Relaxed structures: FeTe

In FeTe, a fraction x of the Fe atoms was replaced by Ni. Every composition used one cell of 12 atoms with 6 of these sites, and the atoms and the lattice relaxed.

Fe2NiTe3 (R-3c), relaxed in PBEsol:
{"group": "R-3c", "cell": {"a": 6.695, "c": 15.636}, "sites": [["Fe", "12c", 0, 0, 0.1626], ["Ni", "6b", 0, 0, 0], ["Te", "18e", 0, 0.3243, 0.25]]}

Fe2NiTe3 (R-3c), relaxed in HSE06:
{"group": "R-3c", "cell": {"a": 6.717, "c": 16.495}, "sites": [["Fe", "12c", 0, 0, 0.1671], ["Ni", "6b", 0, 0, 0], ["Te", "18e", 0, 0.3375, 0.25]]}

FeNi2Te3 (R-3c), spin-polarized, relaxed in PBEsol:
{"group": "R-3c", "cell": {"a": 6.791, "c": 15.569}, "sites": [["Fe", "6b", 0, 0, 0], ["Ni", "12c", 0, 0, 0.1703], ["Te", "18e", 0, 0.3418, 0.75]]}

FeNi2Te3 (R-3c), spin-polarized, relaxed in r2SCAN+rVV10:
{"group": "R-3c", "cell": {"a": 7.031, "c": 15.786}, "sites": [["Fe", "6b", 0, 0, 0], ["Ni", "12c", 0, 0, 0.1637], ["Te", "18e", 0, 0.3246, 0.75]]}

FeNi5Te6 (R-3), spin-polarized, relaxed in PBEsol:
{"group": "R-3", "cell": {"a": 6.839, "c": 15.554}, "sites": [["Fe", "3a", 0, 0, 0], ["Ni", "3b", 0, 0, 0.5], ["Ni", "6c", 0, 0, 0.1712], ["Ni", "6c", 0, 0, 0.3347], ["Te", "18f", 0.0012, 0.328, 0.0818]]}

NiTe (P63/mmc), relaxed in HSE06:
{"group": "P6_3/mmc", "cell": {"a": 3.962, "c": 5.267}, "sites": [["Ni", "2a", 0, 0, 0], ["Te", "2d", "1/3", "2/3", 0.75]]}
